Relaxed structures: Sc2InAlC

In Sc2InAlC, one In atom in 6 was replaced by Ga, Cd or Sn. All runs used one cell of 30 atoms, in which the atoms and the lattice relaxed.

Ga substituting for In in Sc2InAlC (P4/mmm), 1 in 6, relaxed in r2SCAN:
{"group": "I4/mmm", "cell": {"a": 6.499, "c": 23.92}, "sites": [["Al", "4c", 0, 0.5, 0], ["Al", "8g", 0, 0.5, 0.1663], ["C", "4d", 0, 0.5, 0.25], ["C", "8g", 0, 0.5, 0.0829], ["Ga", "2a", 0, 0, 0], ["In", "2b", 0, 0, 0.5], ["In", "4e", 0, 0, 0.1668], ["In", "4e", 0, 0, 0.3347], ["Sc", "8f", 0.25, 0.25, 0.25], ["Sc", "16m", 0.2463, 0.2463, 0.0817]]}

Ga substituting for In in Sc2InAlC (P4/mmm), 1 in 6, relaxed in PBEsol:
{"group": "I4/mmm", "cell": {"a": 6.428, "c": 23.925}, "sites": [["Al", "4c", 0, 0.5, 0], ["Al", "8g", 0, 0.5, 0.1663], ["C", "4d", 0, 0.5, 0.25], ["C", "8g", 0, 0.5, 0.0829], ["Ga", "2a", 0, 0, 0], ["In", "2b", 0, 0, 0.5], ["In", "4e", 0, 0, 0.1668], ["In", "4e", 0, 0, 0.3347], ["Sc", "8f", 0.25, 0.25, 0.25], ["Sc", "16m", 0.2465, 0.2465, 0.0817]]}

Ga substituting for In in Sc2InAlC (P4/mmm), 1 in 6, relaxed in HSE06:
{"group": "I4/mmm", "cell": {"a": 6.475, "c": 24.026}, "sites": [["Al", "4c", 0, 0.5, 0], ["Al", "8g", 0, 0.5, 0.1663], ["C", "4d", 0, 0.5, 0.25], ["C", "8g", 0, 0.5, 0.0829], ["Ga", "2a", 0, 0, 0], ["In", "2b", 0, 0, 0.5], ["In", "4e", 0, 0, 0.1667], ["In", "4e", 0, 0, 0.3345], ["Sc", "8f", 0.25, 0.25, 0.25], ["Sc", "16m", 0.2466, 0.2466, 0.0818]]}

Cd substituting for In in Sc2InAlC (P4/mmm), 1 in 6, relaxed in r2SCAN:
{"group": "I4/mmm", "cell": {"a": 6.521, "c": 23.977}, "sites": [["Al", "4c", 0, 0.5, 0], ["Al", "8g", 0, 0.5, 0.1666], ["C", "4d", 0, 0.5, 0.25], ["C", "8g", 0, 0.5, 0.0836], ["Cd", "2a", 0, 0, 0], ["In", "2b", 0, 0, 0.5], ["In", "4e", 0, 0, 0.1656], ["In", "4e", 0, 0, 0.3332], ["Sc", "8f", 0.25, 0.25, 0.25], ["Sc", "16m", 0.2497, 0.2497, 0.0828]]}

Cd substituting for In in Sc2InAlC (P4/mmm), 1 in 6, relaxed in PBEsol:
{"group": "I4/mmm", "cell": {"a": 6.446, "c": 23.998}, "sites": [["Al", "4c", 0, 0.5, 0], ["Al", "8g", 0, 0.5, 0.1666], ["C", "4d", 0, 0.5, 0.25], ["C", "8g", 0, 0.5, 0.0835], ["Cd", "2a", 0, 0, 0], ["In", "2b", 0, 0, 0.5], ["In", "4e", 0, 0, 0.1657], ["In", "4e", 0, 0, 0.3333], ["Sc", "8f", 0.25, 0.25, 0.25], ["Sc", "16m", 0.2497, 0.2497, 0.0829]]}

Cd substituting for In in Sc2InAlC (P4/mmm), 1 in 6, relaxed in HSE06:
{"group": "I4/mmm", "cell": {"a": 6.504, "c": 24.036}, "sites": [["Al", "4c", 0, 0.5, 0], ["Al", "8g", 0, 0.5, 0.1666], ["C", "4d", 0, 0.5, 0.25], ["C", "8g", 0, 0.5, 0.0836], ["Cd", "2a", 0, 0, 0], ["In", "2b", 0, 0, 0.5], ["In", "4e", 0, 0, 0.1655], ["In", "4e", 0, 0, 0.3331], ["Sc", "8f", 0.25, 0.25, 0.25], ["Sc", "16m", 0.25, 0.25, 0.0829]]}

Sn substituting for In in Sc2InAlC (P4/mmm), 1 in 6, relaxed in r2SCAN:
{"group": "I4/mmm", "cell": {"a": 6.512, "c": 24.061}, "sites": [["Al", "4c", 0, 0.5, 0], ["Al", "8g", 0, 0.5, 0.1667], ["C", "4d", 0, 0.5, 0.25], ["C", "8g", 0, 0.5, 0.0829], ["In", "2b", 0, 0, 0.5], ["In", "4e", 0, 0, 0.1671], ["In", "4e", 0, 0, 0.3334], ["Sc", "8f", 0.25, 0.25, 0.25], ["Sc", "16m", 0.2496, 0.2496, 0.0836], ["Sn", "2a", 0, 0, 0]]}

Sn substituting for In in Sc2InAlC (P4/mmm), 1 in 6, relaxed in PBEsol:
{"group": "I4/mmm", "cell": {"a": 6.444, "c": 24.034}, "sites": [["Al", "4c", 0, 0.5, 0], ["Al", "8g", 0, 0.5, 0.1666], ["C", "4d", 0, 0.5, 0.25], ["C", "8g", 0, 0.5, 0.0829], ["In", "2b", 0, 0, 0.5], ["In", "4e", 0, 0, 0.1671], ["In", "4e", 0, 0, 0.3334], ["Sc", "8f", 0.25, 0.25, 0.25], ["Sc", "16m", 0.2496, 0.2496, 0.0836], ["Sn", "2a", 0, 0, 0]]}

Sn substituting for In in Sc2InAlC (P4/mmm), 1 in 6, relaxed in HSE06:
{"group": "I4/mmm", "cell": {"a": 6.485, "c": 24.192}, "sites": [["Al", "4c", 0, 0.5, 0], ["Al", "8g", 0, 0.5, 0.1666], ["C", "4d", 0, 0.5, 0.25], ["C", "8g", 0, 0.5, 0.0829], ["In", "2b", 0, 0, 0.5], ["In", "4e", 0, 0, 0.1669], ["In", "4e", 0, 0, 0.3334], ["Sc", "8f", 0.25, 0.25, 0.25], ["Sc", "16m", 0.2496, 0.2496, 0.0836], ["Sn", "2a", 0, 0, 0]]}
